Relaxed structures: YCd3

Hydrostatic pressure was applied to YCd3. The atoms and the lattice relaxed at each pressure.

YCd3 (Fm-3m), relaxed in r2SCAN (VASP):
{"group": "Fm-3m", "cell": {"a": 7.131}, "sites": [["Cd", "4b", 0, 0, 0.5], ["Cd", "8c", 0.25, 0.25, 0.25], ["Y", "4a", 0, 0, 0]]}

YCd3 (Fm-3m), relaxed in LDA (GPAW):
{"group": "Fm-3m", "cell": {"a": 6.938}, "sites": [["Cd", "4b", 0, 0, 0.5], ["Cd", "8c", 0.25, 0.25, 0.25], ["Y", "4a", 0, 0, 0]]}

YCd3 (Fm-3m), relaxed in r2SCAN+rVV10 (VASP):
{"group": "Fm-3m", "cell": {"a": 7.093}, "sites": [["Cd", "4b", 0, 0, 0.5], ["Cd", "8c", 0.25, 0.25, 0.25], ["Y", "4a", 0, 0, 0]]}

YCd3 (Fm-3m), relaxed in optB88-vdW (CP2K):
{"group": "Fm-3m", "cell": {"a": 7.212}, "sites": [["Cd", "4b", 0, 0, 0.5], ["Cd", "8c", 0.25, 0.25, 0.25], ["Y", "4a", 0, 0, 0]]}

YCd3 (Fm-3m), at 1 GPa, relaxed in r2SCAN (VASP):
{"group": "Fm-3m", "cell": {"a": 7.096}, "sites": [["Cd", "4b", 0, 0, 0.5], ["Cd", "8c", 0.25, 0.25, 0.25], ["Y", "4a", 0, 0, 0]]}

YCd3 (Fm-3m), at 1 GPa, relaxed in PBEsol (VASP):
{"group": "Fm-3m", "cell": {"a": 7.016}, "sites": [["Cd", "4b", 0, 0, 0.5], ["Cd", "8c", 0.25, 0.25, 0.25], ["Y", "4a", 0, 0, 0]]}

YCd3 (Fm-3m), at 1 GPa, relaxed in LDA (GPAW):
{"group": "Fm-3m", "cell": {"a": 6.91}, "sites": [["Cd", "4b", 0, 0, 0.5], ["Cd", "8c", 0.25, 0.25, 0.25], ["Y", "4a", 0, 0, 0]]}

YCd3 (Fm-3m), at 1 GPa, relaxed in r2SCAN+rVV10 (VASP):
{"group": "Fm-3m", "cell": {"a": 7.06}, "sites": [["Cd", "4b", 0, 0, 0.5], ["Cd", "8c", 0.25, 0.25, 0.25], ["Y", "4a", 0, 0, 0]]}

YCd3 (Fm-3m), at 1 GPa, relaxed in optB88-vdW (CP2K):
{"group": "Fm-3m", "cell": {"a": 7.173}, "sites": [["Cd", "4b", 0, 0, 0.5], ["Cd", "8c", 0.25, 0.25, 0.25], ["Y", "4a", 0, 0, 0]]}

YCd3 (Fm-3m), at 2 GPa, relaxed in r2SCAN (VASP):
{"group": "Fm-3m", "cell": {"a": 7.064}, "sites": [["Cd", "4b", 0, 0, 0.5], ["Cd", "8c", 0.25, 0.25, 0.25], ["Y", "4a", 0, 0, 0]]}

YCd3 (Fm-3m), at 2 GPa, relaxed in PBEsol (VASP):
{"group": "Fm-3m", "cell": {"a": 6.985}, "sites": [["Cd", "4b", 0, 0, 0.5], ["Cd", "8c", 0.25, 0.25, 0.25], ["Y", "4a", 0, 0, 0]]}

YCd3 (Fm-3m), at 2 GPa, relaxed in LDA (GPAW):
{"group": "Fm-3m", "cell": {"a": 6.883}, "sites": [["Cd", "4b", 0, 0, 0.5], ["Cd", "8c", 0.25, 0.25, 0.25], ["Y", "4a", 0, 0, 0]]}

YCd3 (Fm-3m), at 2 GPa, relaxed in r2SCAN+rVV10 (VASP):
{"group": "Fm-3m", "cell": {"a": 7.03}, "sites": [["Cd", "4b", 0, 0, 0.5], ["Cd", "8c", 0.25, 0.25, 0.25], ["Y", "4a", 0, 0, 0]]}

YCd3 (Fm-3m), at 2 GPa, relaxed in optB88-vdW (CP2K):
{"group": "Fm-3m", "cell": {"a": 7.138}, "sites": [["Cd", "4b", 0, 0, 0.5], ["Cd", "8c", 0.25, 0.25, 0.25], ["Y", "4a", 0, 0, 0]]}

YCd3 (Fm-3m), at 3 GPa, relaxed in r2SCAN (VASP):
{"group": "Fm-3m", "cell": {"a": 7.034}, "sites": [["Cd", "4b", 0, 0, 0.5], ["Cd", "8c", 0.25, 0.25, 0.25], ["Y", "4a", 0, 0, 0]]}

YCd3 (Fm-3m), at 3 GPa, relaxed in PBEsol (VASP):
{"group": "Fm-3m", "cell": {"a": 6.957}, "sites": [["Cd", "4b", 0, 0, 0.5], ["Cd", "8c", 0.25, 0.25, 0.25], ["Y", "4a", 0, 0, 0]]}

YCd3 (Fm-3m), at 3 GPa, relaxed in LDA (GPAW):
{"group": "Fm-3m", "cell": {"a": 6.858}, "sites": [["Cd", "4b", 0, 0, 0.5], ["Cd", "8c", 0.25, 0.25, 0.25], ["Y", "4a", 0, 0, 0]]}

YCd3 (Fm-3m), at 3 GPa, relaxed in r2SCAN+rVV10 (VASP):
{"group": "Fm-3m", "cell": {"a": 7.001}, "sites": [["Cd", "4b", 0, 0, 0.5], ["Cd", "8c", 0.25, 0.25, 0.25], ["Y", "4a", 0, 0, 0]]}

YCd3 (Fm-3m), at 3 GPa, relaxed in optB88-vdW (CP2K):
{"group": "Fm-3m", "cell": {"a": 7.104}, "sites": [["Cd", "4b", 0, 0, 0.5], ["Cd", "8c", 0.25, 0.25, 0.25], ["Y", "4a", 0, 0, 0]]}

YCd3 (Fm-3m), at 4 GPa, relaxed in r2SCAN (VASP):
{"group": "Fm-3m", "cell": {"a": 7.006}, "sites": [["Cd", "4b", 0, 0, 0.5], ["Cd", "8c", 0.25, 0.25, 0.25], ["Y", "4a", 0, 0, 0]]}

YCd3 (Fm-3m), at 4 GPa, relaxed in PBEsol (VASP):
{"group": "Fm-3m", "cell": {"a": 6.93}, "sites": [["Cd", "4b", 0, 0, 0.5], ["Cd", "8c", 0.25, 0.25, 0.25], ["Y", "4a", 0, 0, 0]]}

YCd3 (Fm-3m), at 4 GPa, relaxed in LDA (GPAW):
{"group": "Fm-3m", "cell": {"a": 6.834}, "sites": [["Cd", "4b", 0, 0, 0.5], ["Cd", "8c", 0.25, 0.25, 0.25], ["Y", "4a", 0, 0, 0]]}

YCd3 (Fm-3m), at 4 GPa, relaxed in r2SCAN+rVV10 (VASP):
{"group": "Fm-3m", "cell": {"a": 6.974}, "sites": [["Cd", "4b", 0, 0, 0.5], ["Cd", "8c", 0.25, 0.25, 0.25], ["Y", "4a", 0, 0, 0]]}

YCd3 (Fm-3m), at 4 GPa, relaxed in optB88-vdW (CP2K):
{"group": "Fm-3m", "cell": {"a": 7.073}, "sites": [["Cd", "4b", 0, 0, 0.5], ["Cd", "8c", 0.25, 0.25, 0.25], ["Y", "4a", 0, 0, 0]]}
